Relaxed structures: B3As2Sb

In B3As2Sb, one As atom in 8 (site 1 of 2) was replaced by Si, Sn or Te. All runs used one cell of 24 atoms, in which the atoms and the lattice relaxed.

B3As2Sb (P3m1), relaxed in LDA (VASP):
{"group": "P3m1", "cell": {"a": 3.47, "c": 8.513}, "sites": [["As", "1a", 0, 0, 0.9946], ["As", "1b", "1/3", "2/3", 0.675], ["B", "1a", 0, 0, 0.2337], ["B", "1b", "1/3", "2/3", 0.9168], ["B", "1c", "2/3", "1/3", 0.5978], ["Sb", "1c", "2/3", "1/3", 0.332]]}

B3As2Sb (P3m1), relaxed in r2SCAN+D3(BJ) (VASP):
{"group": "P3m1", "cell": {"a": 3.486, "c": 8.551}, "sites": [["As", "1a", 0, 0, 0.0051], ["As", "1c", "2/3", "1/3", 0.3249], ["B", "1a", 0, 0, 0.7661], ["B", "1b", "1/3", "2/3", 0.4024], ["B", "1c", "2/3", "1/3", 0.0832], ["Sb", "1b", "1/3", "2/3", 0.6684]]}

Si substituting for As (site 1 of 2) in B3As2Sb (P3m1), 1 in 8, relaxed in r2SCAN (VASP):
{"group": "P3m1", "cell": {"a": 6.976, "c": 8.595}, "sites": [["As", "1c", "2/3", "1/3", 0.3241], ["As", "3d", 0.0019, 0.5009, 0.0069], ["As", "3d", 0.1667, 0.3335, 0.3232], ["B", "1a", 0, 0, 0.7712], ["B", "1b", "1/3", "2/3", 0.4023], ["B", "1c", "2/3", "1/3", 0.0822], ["B", "3d", 0.1633, 0.3266, 0.0813], ["B", "3d", 0.3334, 0.1667, 0.4015], ["B", "3d", 0.5002, 0.0005, 0.7686], ["Sb", "1b", "1/3", "2/3", 0.6676], ["Sb", "3d", 0.3317, 0.1658, 0.6676], ["Si", "1a", 0, 0, 0.0055]]}

Si substituting for As (site 1 of 2) in B3As2Sb (P3m1), 1 in 8, relaxed in PBEsol (GPAW):
{"group": "P3m1", "cell": {"a": 6.944, "c": 8.553}, "sites": [["As", "1c", "2/3", "1/3", 0.3247], ["As", "3d", 0.0019, 0.501, 0.0071], ["As", "3d", 0.1667, 0.3335, 0.3237], ["B", "1a", 0, 0, 0.77], ["B", "1b", "1/3", "2/3", 0.4032], ["B", "1c", "2/3", "1/3", 0.0821], ["B", "3d", 0.1637, 0.3273, 0.0812], ["B", "3d", 0.3334, 0.1667, 0.4023], ["B", "3d", 0.5002, 0.0005, 0.7676], ["Sb", "1b", "1/3", "2/3", 0.6672], ["Sb", "3d", 0.3317, 0.1659, 0.6672], ["Si", "1a", 0, 0, 0.0057]]}

Si substituting for As (site 1 of 2) in B3As2Sb (P3m1), 1 in 8, relaxed in LDA (VASP):
{"group": "P3m1", "cell": {"a": 6.912, "c": 8.527}, "sites": [["As", "1c", "2/3", "1/3", 0.3241], ["As", "3d", 0.0019, 0.5009, 0.0072], ["As", "3d", 0.1668, 0.3335, 0.3232], ["B", "1a", 0, 0, 0.7713], ["B", "1b", "1/3", "2/3", 0.4023], ["B", "1c", "2/3", "1/3", 0.0823], ["B", "3d", 0.1638, 0.3276, 0.0816], ["B", "3d", 0.3334, 0.1667, 0.4013], ["B", "3d", 0.5002, 0.0005, 0.769], ["Sb", "1b", "1/3", "2/3", 0.6669], ["Sb", "3d", 0.3318, 0.1659, 0.6667], ["Si", "1a", 0, 0, 0.0059]]}

Sn substituting for As (site 1 of 2) in B3As2Sb (P3m1), 1 in 8, relaxed in PBEsol (GPAW):
{"group": "P3m1", "cell": {"a": 7.005, "c": 8.641}, "sites": [["As", "1c", "2/3", "1/3", 0.321], ["As", "3d", 0.0019, 0.5009, 0.0062], ["As", "3d", 0.1689, 0.3378, 0.3271], ["B", "1a", 0, 0, 0.7487], ["B", "1b", "1/3", "2/3", 0.4118], ["B", "1c", "2/3", "1/3", 0.0825], ["B", "3d", 0.1746, 0.3492, 0.089], ["B", "3d", 0.3366, 0.1683, 0.4004], ["B", "3d", 0.5004, 0.0007, 0.7679], ["Sb", "1b", "1/3", "2/3", 0.6718], ["Sb", "3d", 0.3362, 0.1681, 0.6632], ["Sn", "1a", 0, 0, 0.0033]]}

Sn substituting for As (site 1 of 2) in B3As2Sb (P3m1), 1 in 8, relaxed in LDA (VASP):
{"group": "P3m1", "cell": {"a": 6.975, "c": 8.606}, "sites": [["As", "1c", "2/3", "1/3", 0.3206], ["As", "3d", 0.002, 0.501, 0.0066], ["As", "3d", 0.1689, 0.3378, 0.3266], ["B", "1a", 0, 0, 0.7497], ["B", "1b", "1/3", "2/3", 0.4107], ["B", "1c", "2/3", "1/3", 0.0825], ["B", "3d", 0.1746, 0.3492, 0.0889], ["B", "3d", 0.3365, 0.1683, 0.3995], ["B", "3d", 0.5004, 0.0008, 0.769], ["Sb", "1b", "1/3", "2/3", 0.6717], ["Sb", "3d", 0.3363, 0.1682, 0.6631], ["Sn", "1a", 0, 0, 0.0038]]}

Te substituting for As (site 1 of 2) in B3As2Sb (P3m1), 1 in 8, relaxed in r2SCAN (VASP):
{"group": "P3m1", "cell": {"a": 7.08, "c": 8.604}, "sites": [["As", "1c", "2/3", "1/3", 0.3233], ["As", "3d", 0.1684, 0.3368, 0.3283], ["As", "3d", 0.5003, 0.0005, 0.0054], ["B", "1a", 0, 0, 0.7499], ["B", "1b", "1/3", "2/3", 0.4061], ["B", "1c", "2/3", "1/3", 0.0833], ["B", "3d", 0.0004, 0.5002, 0.766], ["B", "3d", 0.1782, 0.3563, 0.0879], ["B", "3d", 0.3352, 0.1676, 0.3995], ["Sb", "1b", "1/3", "2/3", 0.6711], ["Sb", "3d", 0.3375, 0.1688, 0.6658], ["Te", "1a", 0, 0, 0.0078]]}

Te substituting for As (site 1 of 2) in B3As2Sb (P3m1), 1 in 8, relaxed in PBEsol (GPAW):
{"group": "P3m1", "cell": {"a": 7.044, "c": 8.554}, "sites": [["As", "1c", "2/3", "1/3", 0.3239], ["As", "3d", 0.1683, 0.3365, 0.329], ["As", "3d", 0.5006, 0.0012, 0.0054], ["B", "1a", 0, 0, 0.7498], ["B", "1b", "1/3", "2/3", 0.4066], ["B", "1c", "2/3", "1/3", 0.0829], ["B", "3d", 0.0003, 0.5001, 0.765], ["B", "3d", 0.1778, 0.3555, 0.0876], ["B", "3d", 0.3349, 0.1675, 0.4001], ["Sb", "1b", "1/3", "2/3", 0.6707], ["Sb", "3d", 0.3374, 0.1687, 0.6655], ["Te", "1a", 0, 0, 0.0082]]}

Te substituting for As (site 1 of 2) in B3As2Sb (P3m1), 1 in 8, relaxed in LDA (VASP):
{"group": "P3m1", "cell": {"a": 7.017, "c": 8.523}, "sites": [["As", "1c", "2/3", "1/3", 0.3235], ["As", "3d", 0.1683, 0.3367, 0.3287], ["As", "3d", 0.5005, 0.001, 0.0058], ["B", "1a", 0, 0, 0.7505], ["B", "1b", "1/3", "2/3", 0.4058], ["B", "1c", "2/3", "1/3", 0.0829], ["B", "3d", 0.0002, 0.5001, 0.7661], ["B", "3d", 0.178, 0.356, 0.0877], ["B", "3d", 0.335, 0.1675, 0.3991], ["Sb", "1b", "1/3", "2/3", 0.6707], ["Sb", "3d", 0.3376, 0.1688, 0.6652], ["Te", "1a", 0, 0, 0.0085]]}

Te substituting for As (site 1 of 2) in B3As2Sb (P3m1), 1 in 8, relaxed in r2SCAN+D3(BJ) (VASP):
{"group": "P3m1", "cell": {"a": 7.049, "c": 8.566}, "sites": [["As", "1c", "2/3", "1/3", 0.3233], ["As", "3d", 0.1684, 0.3368, 0.3284], ["As", "3d", 0.5004, 0.0007, 0.0055], ["B", "1a", 0, 0, 0.7501], ["B", "1b", "1/3", "2/3", 0.406], ["B", "1c", "2/3", "1/3", 0.0832], ["B", "3d", 0.0003, 0.5002, 0.7661], ["B", "3d", 0.1781, 0.3561, 0.0878], ["B", "3d", 0.3351, 0.1676, 0.3993], ["Sb", "1b", "1/3", "2/3", 0.671], ["Sb", "3d", 0.3375, 0.1688, 0.6657], ["Te", "1a", 0, 0, 0.0079]]}
